Computed properties of Sn3Cu2In (P-6m2)

Sn3Cu2In was modelled from Ag3Cu2In (P-6m2; itself made from Ag by substitution) by replacing Ag by Sn.

Structure relaxed by r2SCAN in our DFT code. Relaxed separately: PBEsol (our DFT code).

Computing times, on virtual CPUs of a shared AMD EPYC server
Method | k-points | One run
r2SCAN (our DFT code) | 15×15×3 | 66 s on 1 CPU
PBEsol (our DFT code) | 15×15×3 | 45 s on 1 CPU
mBEEF (VASP) | 15×15×3 | not given
r2SCAN+SOC (our DFT code) | 15×15×3 | 2.4 min on 1 CPU
HSE06 (our DFT code) | 12×12×3 | 46 s on 8 CPUs
HSE03 (our DFT code) | 12×12×3 | 46 s on 8 CPUs
One run is the wall time to compute the 6-atom cell from scratch, at fixed geometry with those k-points, plus any analysis of its bands, orbitals and charges, which differs between methods.

A machine-learned potential finds that this structure, once disturbed, distorts and gains at least 90 meV per atom. The plasma energy is the unscreened one, from the bands' slopes on the Fermi surface, which was sampled on a fine grid of its own, and not on the k-mesh. It is not the plasmon's energy, which is shifted by transitions between bands. Among metals that have been measured, Drude fits to optical data mostly come within 10% of such values for simple and noble metals. They are up to about 40% lower for transition metals and their compounds, and lower still for strongly correlated ones. The mean over directions is a root mean square. The product ρλ of resistivity and mean free path follows from the Fermi surface alone, which was sampled on a fine grid of its own, and not on the k-mesh. It assumes one mean free path λ for all electrons, and gives neither ρ nor λ by itself. The smaller it is, the less resistivity a thin film's or wire's surfaces add. As a guide to real films it is rough: among metals that have been measured, fits to resistivity against thickness match it for some, and are larger for most, at times tenfold. The mean over directions is a harmonic one.

The crystal is hexagonal (P-6m2). Its primitive cell in fractional coordinates:
a, b, c = 3.352, 3.352, 13.378 Å; α, β, γ = 90°, 90°, 120°
Cu 0.3333 0.6667 0.1428
Cu 0.3333 0.6667 0.8572
Sn 0 0 0.2864
Sn 0.3333 0.6667 0.5
Sn 0 0 0.7136
In 0 0 0

Property | Method and value
Formation energy (eV/atom) | r2SCAN gives 0.244, PBEsol gives 0.130
Volume per atom (Å³) | r2SCAN gives 21.70, PBEsol gives 21.06
Drude plasma energy (mean over directions), in eV | r2SCAN gives 8.10, PBEsol gives 8.12
Resistivity times mean free path, ρλ (mean over directions), in 10⁻¹⁶ Ω m² | r2SCAN gives 9.05, PBEsol gives 8.73

It has no band gap in r2SCAN. It has none in HSE06 or HSE03 either.

At 0 K, PBEsol finds a vibration that is very soft or unstable. In r2SCAN it is unstable against its elements.